Relaxed structures: TaRuRhGe

Films of TaRuRhGe with (100) faces were cut to different thicknesses. Each has the bulk's composition, and bare surfaces. The in-plane lattice was held at the bulk's, and all atoms relaxed.

TaRuRhGe (I-4m2), relaxed in PBEsol:
{"group": "I-4m2", "cell": {"a": 3.987, "c": 7.299}, "sites": [["Ge", "2b", 0, 0, 0.5], ["Rh", "2c", 0, 0.5, 0.25], ["Ru", "2d", 0, 0.5, 0.75], ["Ta", "2a", 0, 0, 0]]}

TaRuRhGe (I-4m2), relaxed in r2SCAN+D3(BJ):
{"group": "I-4m2", "cell": {"a": 3.992, "c": 7.282}, "sites": [["Ge", "2b", 0, 0, 0.5], ["Rh", "2c", 0, 0.5, 0.25], ["Ru", "2d", 0, 0.5, 0.75], ["Ta", "2a", 0, 0, 0]]}

The (100) surface of TaRuRhGe (I-4m2), 4.0 Å film, relaxed in r2SCAN:
8
Lattice="4.0094 0 0 0 7.3106 0 0 0 14.9935" pbc="T T F"
Rh 0 5.039 6.196
Ge 2.005 0.498 6.405
Ta 2.005 3.457 6.736
Ru 0 1.971 6.969
Ru 2.005 5.627 8.024
Ta 0 7.113 8.257
Ge 0 4.154 8.588
Rh 2.005 1.383 8.798

The (100) surface of TaRuRhGe (I-4m2), 4.0 Å film, relaxed in PBEsol:
8
Lattice="3.9871 0 0 0 7.2987 0 0 0 14.9935" pbc="T T F"
Rh 0 5.107 6.283
Ge 1.994 0.441 6.352
Ta 1.994 3.442 6.775
Ru 0 1.958 6.902
Ru 1.994 5.607 8.092
Ta 0 7.091 8.219
Ge 0 4.091 8.641
Rh 1.994 1.458 8.711

The (100) surface of TaRuRhGe (I-4m2), 4.0 Å film, relaxed in r2SCAN+D3(BJ):
8
Lattice="3.9926 0 0 0 7.2819 0 0 0 14.9935" pbc="T T F"
Rh 0 5.058 6.207
Ge 1.996 0.464 6.401
Ta 1.996 3.45 6.717
Ru 0 1.951 6.943
Ru 1.996 5.592 8.05
Ta 0 7.091 8.277
Ge 0 4.105 8.592
Rh 1.996 1.417 8.786

The (100) surface of TaRuRhGe (I-4m2), 6.0 Å film, relaxed in r2SCAN:
12
Lattice="4.0094 0 0 0 7.3106 0 0 0 16.9871" pbc="T T F"
Ta 2.005 3.655 6.42
Ge 2.005 0.008 6.48
Ru 0 1.908 6.559
Rh 0 5.447 6.556
Rh 2.005 2.002 8.494
Ge 0 3.628 8.494
Ru 2.005 5.234 8.494
Ta 0 7.308 8.494
Ru 0 1.908 10.428
Rh 0 5.447 10.431
Ge 2.005 0.008 10.507
Ta 2.005 3.655 10.567

The (100) surface of TaRuRhGe (I-4m2), 6.0 Å film, relaxed in PBEsol:
12
Lattice="3.9871 0 0 0 7.2987 0 0 0 16.9871" pbc="T T F"
Ta 1.994 3.642 6.426
Ge 1.994 0.008 6.484
Ru 0 1.9 6.573
Rh 0 5.444 6.563
Rh 1.994 1.992 8.494
Ge 0 3.63 8.494
Ru 1.994 5.236 8.494
Ta 0 7.295 8.494
Ru 0 1.9 10.414
Rh 0 5.444 10.424
Ge 1.994 0.008 10.503
Ta 1.994 3.642 10.561

The (100) surface of TaRuRhGe (I-4m2), 6.0 Å film, relaxed in r2SCAN+D3(BJ):
12
Lattice="3.9926 0 0 0 7.2819 0 0 0 16.9871" pbc="T T F"
Ta 1.996 3.641 6.412
Ge 1.996 0.006 6.466
Rh 0 5.44 6.549
Ru 0 1.887 6.554
Rh 1.996 1.996 8.494
Ge 0 3.613 8.494
Ru 1.996 5.213 8.494
Ta 0 7.28 8.494
Ru 0 1.887 10.434
Rh 0 5.44 10.438
Ge 1.996 0.006 10.521
Ta 1.996 3.641 10.575

The (100) surface of TaRuRhGe (I-4m2), 8.0 Å film, relaxed in r2SCAN:
16
Lattice="4.0094 0 0 0 7.3106 0 0 0 18.9806" pbc="T T F"
Ge 2.005 7.302 6.397
Ta 2.005 3.663 6.459
Rh 0 5.393 6.531
Ru 0 1.912 6.56
Ta 0 0.004 8.377
Rh 2.005 1.96 8.497
Ge 0 3.652 8.517
Ru 2.005 5.357 8.473
Ru 0 1.702 10.508
Rh 0 5.615 10.483
Ge 2.005 7.307 10.464
Ta 2.005 3.659 10.603
Rh 2.005 1.738 12.45
Ru 2.005 5.567 12.42
Ta 0 0.007 12.522
Ge 0 3.646 12.583

The (100) surface of TaRuRhGe (I-4m2), 8.0 Å film, relaxed in PBEsol:
16
Lattice="3.9871 0 0 0 7.2987 0 0 0 18.9806" pbc="T T F"
Ge 1.994 0 6.41
Ta 1.994 3.65 6.469
Rh 0 5.383 6.539
Ru 0 1.913 6.584
Ta 0 7.298 8.379
Rh 1.994 1.953 8.509
Ge 0 3.648 8.534
Ru 1.994 5.35 8.475
Ge 1.994 7.297 10.446
Ru 0 1.701 10.506
Rh 0 5.602 10.472
Ta 1.994 3.648 10.601
Rh 1.994 1.734 12.441
Ru 1.994 5.563 12.396
Ta 0 0.001 12.511
Ge 0 3.649 12.57

The (100) surface of TaRuRhGe (I-4m2), 8.0 Å film, relaxed in r2SCAN+D3(BJ):
16
Lattice="3.9926 0 0 0 7.2819 0 0 0 18.9806" pbc="T T F"
Ta 1.996 3.649 6.448
Ge 1.996 7.27 6.39
Rh 0 5.383 6.528
Ru 0 1.892 6.554
Ta 0 0.005 8.382
Rh 1.996 1.956 8.495
Ge 0 3.637 8.514
Ru 1.996 5.336 8.473
Ru 0 1.695 10.507
Rh 0 5.597 10.486
Ge 1.996 7.278 10.467
Ta 1.996 3.646 10.599
Ru 1.996 5.533 12.426
Ta 0 0.008 12.532
Rh 1.996 1.742 12.453
Ge 0 3.629 12.591
